Relaxed structures: W2MoN3

Biaxial strain was applied to W2MoN3 in the (0001) plane. Positive strain is tensile. The atoms and the rest of the lattice relaxed, so that the only stress is the imposed one.

W2MoN3 (R3), -1.6% biaxial strain in the (0001) plane, relaxed in PBEsol (Quantum ESPRESSO):
{"group": "R3", "cell": {"a": 4.942, "c": 19.249}, "sites": [["Mo", "3a", 0, 0, 0.4475], ["Mo", "3a", 0, 0, 0.7815], ["N", "3a", 0, 0, 0.0114], ["N", "3a", 0, 0, 0.3439], ["N", "3a", 0, 0, 0.6777], ["N", "9b", 0.0012, 0.3357, 0.844], ["W", "3a", 0, 0, 0.1143], ["W", "9b", 0.0003, 0.3336, 0.2805]]}

W2MoN3 (R3), -0.8% biaxial strain in the (0001) plane, relaxed in PBEsol (Quantum ESPRESSO):
{"group": "R3", "cell": {"a": 4.982, "c": 19.139}, "sites": [["Mo", "3a", 0, 0, 0.4478], ["Mo", "3a", 0, 0, 0.7816], ["N", "3a", 0, 0, 0.0113], ["N", "3a", 0, 0, 0.3438], ["N", "3a", 0, 0, 0.6774], ["N", "9b", 0.0009, 0.3319, 0.1772], ["W", "3a", 0, 0, 0.1146], ["W", "9b", 0.0003, 0.3336, 0.2807]]}

W2MoN3 (R3), +0.8% biaxial strain in the (0001) plane, relaxed in PBEsol (Quantum ESPRESSO):
{"group": "R3", "cell": {"a": 5.063, "c": 18.904}, "sites": [["Mo", "3a", 0, 0, 0.4484], ["Mo", "3a", 0, 0, 0.7822], ["N", "3a", 0, 0, 0.0107], ["N", "3a", 0, 0, 0.3434], ["N", "3a", 0, 0, 0.677], ["N", "9b", 0.0008, 0.3311, 0.1766], ["W", "3a", 0, 0, 0.1152], ["W", "9b", 0.0004, 0.3334, 0.2811]]}

W2MoN3 (R3), +1.6% biaxial strain in the (0001) plane, relaxed in PBEsol (Quantum ESPRESSO):
{"group": "R3", "cell": {"a": 5.103, "c": 18.785}, "sites": [["Mo", "3a", 0, 0, 0.4488], ["Mo", "3a", 0, 0, 0.7825], ["N", "3a", 0, 0, 0.0105], ["N", "3a", 0, 0, 0.3433], ["N", "3a", 0, 0, 0.6768], ["N", "9b", 0.0007, 0.3307, 0.1763], ["W", "3a", 0, 0, 0.1155], ["W", "9b", 0.0001, 0.3338, 0.9479]]}

W2MoN3 (R3), +1.6% biaxial strain in the (0001) plane, other dimensions held, relaxed in PBEsol (Quantum ESPRESSO):
{"group": "R3", "cell": {"a": 5.103, "c": 19.022}, "sites": [["Mo", "3a", 0, 0, 0.4486], ["Mo", "3a", 0, 0, 0.7823], ["N", "3a", 0, 0, 0.0107], ["N", "3a", 0, 0, 0.3432], ["N", "3a", 0, 0, 0.6768], ["N", "9b", 0.0007, 0.3306, 0.1766], ["W", "3a", 0, 0, 0.1153], ["W", "9b", 0.0001, 0.3337, 0.9478]]}
